Relaxed structures: In3GaAs2Sb2

In In3GaAs2Sb2, a fraction x of the Ga atoms was replaced by Al. Every composition used one cell of 16 atoms with 2 of these sites, and the atoms and the lattice relaxed.

In3GaAs2Sb2 (Cm), relaxed in PBE (GPAW):
{"group": "Cm", "cell": {"a": 7.695, "b": 4.454, "c": 14.781, "beta": 100.09}, "sites": [["As", "2a", 0.0618, 0, 0.1852], ["As", "2a", 0.3093, 0.5, 0.4278], ["Ga", "2a", 0.0044, 0, 0.0133], ["In", "2a", 0.2479, 0.5, 0.2437], ["In", "2a", 0.2524, 0, 0.7577], ["In", "2a", 0.4954, 0, 0.4863], ["Sb", "2a", 0.0609, 0.5, 0.6826], ["Sb", "2a", 0.3179, 0, 0.9534]]}

In3AlAs2Sb2 (Cm), relaxed in PBE (GPAW):
{"group": "Cm", "cell": {"a": 7.701, "b": 4.456, "c": 14.747, "beta": 100.11}, "sites": [["Al", "2a", 0.0045, 0, 0.0137], ["As", "2a", 0.0616, 0, 0.1846], ["As", "2a", 0.3092, 0.5, 0.4275], ["In", "2a", 0.2478, 0.5, 0.2433], ["In", "2a", 0.2525, 0, 0.7579], ["In", "2a", 0.4953, 0, 0.4861], ["Sb", "2a", 0.061, 0.5, 0.6828], ["Sb", "2a", 0.3181, 0, 0.9541]]}
